Relaxed structures: MgAg2Al

Films of MgAg2Al with (110) faces were cut to different thicknesses. Each has the bulk's composition, and bare surfaces. The in-plane lattice was held at the bulk's, and all atoms relaxed.

The (110) surface of MgAg2Al (Fm-3m), 4.6 Å film, relaxed in PBE (VASP):
8
Lattice="4.61 0 0 0 6.5195 0 0 0 15.305" pbc="T T F"
Mg 2.305 3.26 6.367
Ag 0 1.503 6.469
Ag 0 5.016 6.469
Al 2.305 0 6.696
Al 0 3.26 8.609
Ag 2.305 1.757 8.836
Ag 2.305 4.763 8.836
Mg 0 0 8.938

The (110) surface of MgAg2Al (Fm-3m), 6.9 Å film, relaxed in PBE (VASP):
12
Lattice="4.61 0 0 0 6.5195 0 0 0 17.61" pbc="T T F"
Mg 2.305 3.26 6.309
Ag 0 1.569 6.495
Ag 0 4.95 6.495
Al 2.305 0 6.552
Mg 0 0 8.805
Ag 2.305 1.714 8.805
Al 0 3.26 8.805
Ag 2.305 4.805 8.805
Al 2.305 0 11.057
Ag 0 1.569 11.115
Ag 0 4.95 11.115
Mg 2.305 3.26 11.301

The (110) surface of MgAg2Al (Fm-3m), 9.2 Å film, relaxed in PBE (VASP):
16
Lattice="4.61 0 0 0 6.5195 0 0 0 19.915" pbc="T T F"
Mg 2.305 3.26 6.32
Al 2.305 0 6.505
Ag 0 1.55 6.453
Ag 0 4.97 6.453
Al 0 3.26 8.698
Mg 0 0 8.797
Ag 2.305 1.648 8.806
Ag 2.305 4.872 8.806
Ag 0 1.612 11.109
Mg 2.305 3.26 11.118
Ag 0 4.907 11.109
Al 2.305 0 11.217
Al 0 3.26 13.41
Ag 2.305 1.71 13.462
Ag 2.305 4.81 13.462
Mg 0 0 13.595
